Relaxed structures: GeSi7

In GeSi7, one Si atom in 28 (next to 6 Si) was replaced by Mg, Co or Sb. All runs used one cell of 32 atoms, in which the atoms and the lattice relaxed.

GeSi7 (R-3m), relaxed in SG4 (VASP):
{"group": "R-3m", "cell": {"a": 4.9, "c": 24.796}, "sites": [["Ge", "3b", 0, 0, 0.5], ["Si", "3a", 0, 0, 0], ["Si", "18h", 0.0006, 0.5003, 0.2527]]}

GeSi7 (R-3m), relaxed in SCAN (VASP):
{"group": "R-3m", "cell": {"a": 4.903, "c": 24.905}, "sites": [["Ge", "3b", 0, 0, 0.5], ["Si", "3a", 0, 0, 0], ["Si", "18h", 0.0009, 0.5004, 0.253]]}

Mg substituting for Si (next to 6 Si) in GeSi7 (R-3m), 1 in 28, relaxed in r2SCAN (VASP):
{"group": "R-3m", "cell": {"a": 9.806, "c": 25.362}, "sites": [["Ge", "3b", 0, 0, 0.5], ["Ge", "9d", 0, 0.5, 0.5], ["Mg", "3a", 0, 0, 0], ["Si", "9e", 0, 0.5, 0], ["Si", "18h", 0.0814, 0.1629, 0.909], ["Si", "18h", 0.0839, 0.1678, 0.4142], ["Si", "36i", 0.0017, 0.2482, 0.7456]]}

Mg substituting for Si (next to 6 Si) in GeSi7 (R-3m), 1 in 28, relaxed in PBEsol (VASP):
{"group": "R-3m", "cell": {"a": 9.818, "c": 25.445}, "sites": [["Ge", "3b", 0, 0, 0.5], ["Ge", "9d", 0, 0.5, 0.5], ["Mg", "3a", 0, 0, 0], ["Si", "9e", 0, 0.5, 0], ["Si", "18h", 0.0816, 0.1631, 0.9093], ["Si", "18h", 0.0838, 0.1676, 0.4142], ["Si", "36i", 0.0018, 0.2489, 0.7457]]}

Mg substituting for Si (next to 6 Si) in GeSi7 (R-3m), 1 in 28, relaxed in SG4 (VASP):
{"group": "R-3m", "cell": {"a": 9.785, "c": 25.373}, "sites": [["Ge", "3b", 0, 0, 0.5], ["Ge", "9d", 0, 0.5, 0.5], ["Mg", "3a", 0, 0, 0], ["Si", "9e", 0, 0.5, 0], ["Si", "18h", 0.0816, 0.1632, 0.9093], ["Si", "18h", 0.0838, 0.1676, 0.4142], ["Si", "36i", 0.0018, 0.2491, 0.7456]]}

Mg substituting for Si (next to 6 Si) in GeSi7 (R-3m), 1 in 28, relaxed in SCAN (VASP):
{"group": "R-3m", "cell": {"a": 9.8, "c": 25.483}, "sites": [["Ge", "3b", 0, 0, 0.5], ["Ge", "9d", 0, 0.5, 0.5], ["Mg", "3a", 0, 0, 0], ["Si", "9e", 0, 0.5, 0], ["Si", "18h", 0.0815, 0.1629, 0.9087], ["Si", "18h", 0.0838, 0.1675, 0.4139], ["Si", "36i", 0.0021, 0.2475, 0.7447]]}

Sb substituting for Si (next to 6 Si) in GeSi7 (R-3m), 1 in 28, relaxed in r2SCAN (VASP):
{"group": "R-3m", "cell": {"a": 9.798, "c": 25.484}, "sites": [["Ge", "3b", 0, 0, 0.5], ["Ge", "9d", 0, 0.5, 0.5], ["Sb", "3a", 0, 0, 0], ["Si", "9e", 0, 0.5, 0], ["Si", "18h", 0.0834, 0.1669, 0.9104], ["Si", "18h", 0.0836, 0.1672, 0.4137], ["Si", "36i", 0.0011, 0.2482, 0.7461]]}

Sb substituting for Si (next to 6 Si) in GeSi7 (R-3m), 1 in 28, relaxed in PBEsol (VASP):
{"group": "R-3m", "cell": {"a": 9.815, "c": 25.536}, "sites": [["Ge", "3b", 0, 0, 0.5], ["Ge", "9d", 0, 0.5, 0.5], ["Sb", "3a", 0, 0, 0], ["Si", "9e", 0, 0.5, 0], ["Si", "18h", 0.0833, 0.1667, 0.9105], ["Si", "18h", 0.0836, 0.1671, 0.4139], ["Si", "36i", 0.0011, 0.2486, 0.7461]]}

Sb substituting for Si (next to 6 Si) in GeSi7 (R-3m), 1 in 28, relaxed in SG4 (VASP):
{"group": "R-3m", "cell": {"a": 9.783, "c": 25.454}, "sites": [["Ge", "3b", 0, 0, 0.5], ["Ge", "9d", 0, 0.5, 0.5], ["Sb", "3a", 0, 0, 0], ["Si", "9e", 0, 0.5, 0], ["Si", "18h", 0.0833, 0.1667, 0.9106], ["Si", "18h", 0.0835, 0.1671, 0.4138], ["Si", "36i", 0.0012, 0.2487, 0.7461]]}

Sb substituting for Si (next to 6 Si) in GeSi7 (R-3m), 1 in 28, relaxed in SCAN (VASP):
{"group": "R-3m", "cell": {"a": 9.785, "c": 25.621}, "sites": [["Ge", "3b", 0, 0, 0.5], ["Ge", "9d", 0, 0.5, 0.5], ["Sb", "3a", 0, 0, 0], ["Si", "9e", 0, 0.5, 0], ["Si", "18h", 0.0833, 0.1666, 0.9101], ["Si", "18h", 0.0835, 0.1671, 0.4135], ["Si", "36i", 0.0017, 0.2482, 0.7452]]}
